Relaxed structures: Ge2SbGaTe5

One point defect at a time was put into Ge2SbGaTe5: Ge-on-Ga antisite; Sb vacancy. The perfect cell has 36 atoms. Its lattice was held, and the atoms relaxed.

Ge2SbGaTe5 (P3m1), relaxed in rev-vdW-DF2 (Quantum ESPRESSO):
{"group": "P3m1", "cell": {"a": 4.2, "c": 16.663}, "sites": [["Ga", "1a", 0, 0, 0.6758], ["Ge", "1b", "1/3", "2/3", 0.8893], ["Ge", "1c", "2/3", "1/3", 0.0987], ["Sb", "1a", 0, 0, 0.3251], ["Te", "1a", 0, 0, 0.9952], ["Te", "1b", "1/3", "2/3", 0.201], ["Te", "1b", "1/3", "2/3", 0.5931], ["Te", "1c", "2/3", "1/3", 0.4313], ["Te", "1c", "2/3", "1/3", 0.7905]]}

A neutral Ge-on-Ga antisite in Ge2SbGaTe5 (P3m1), 36-atom cell, relaxed in rev-vdW-DF2 (Quantum ESPRESSO):
{"group": "P3m1", "cell": {"a": 8.4, "c": 16.663}, "sites": [["Ga", "3d", 0.003, 0.5015, 0.673], ["Ge", "1a", 0, 0, 0.6789], ["Ge", "1b", "1/3", "2/3", 0.0962], ["Ge", "1c", "2/3", "1/3", 0.8878], ["Ge", "3d", 0.1658, 0.3316, 0.8886], ["Ge", "3d", 0.3345, 0.1672, 0.0993], ["Sb", "1a", 0, 0, 0.3237], ["Sb", "3d", 0.001, 0.5005, 0.3255], ["Te", "1a", 0, 0, 0.9963], ["Te", "1b", "1/3", "2/3", 0.4319], ["Te", "1b", "1/3", "2/3", 0.7906], ["Te", "1c", "2/3", "1/3", 0.2024], ["Te", "1c", "2/3", "1/3", 0.5931], ["Te", "3d", 0.0015, 0.5008, 0.9973], ["Te", "3d", 0.1663, 0.3326, 0.5899], ["Te", "3d", 0.1667, 0.3335, 0.2024], ["Te", "3d", 0.3326, 0.1663, 0.4314], ["Te", "3d", 0.3393, 0.1696, 0.7924]]}

A neutral Sb vacancy in Ge2SbGaTe5 (P3m1), 36-atom cell, relaxed in rev-vdW-DF2 (Quantum ESPRESSO):
{"group": "P3m1", "cell": {"a": 8.4, "c": 16.663}, "sites": [["Ga", "1a", 0, 0, 0.6776], ["Ga", "3d", 0.5016, 0.0033, 0.6738], ["Ge", "1b", "1/3", "2/3", 0.1132], ["Ge", "1c", "2/3", "1/3", 0.8919], ["Ge", "3d", 0.1678, 0.3357, 0.8894], ["Ge", "3d", 0.3277, 0.1639, 0.106], ["Sb", "3d", 0.5052, 0.0104, 0.34], ["Te", "1a", 0, 0, 0.9876], ["Te", "1b", "1/3", "2/3", 0.4381], ["Te", "1b", "1/3", "2/3", 0.782], ["Te", "1c", "2/3", "1/3", 0.1991], ["Te", "1c", "2/3", "1/3", 0.5848], ["Te", "3d", 0.1642, 0.3285, 0.2001], ["Te", "3d", 0.1665, 0.333, 0.5892], ["Te", "3d", 0.3174, 0.1587, 0.4344], ["Te", "3d", 0.3318, 0.1659, 0.7815], ["Te", "3d", 0.5008, 0.0017, 0.9861]]}
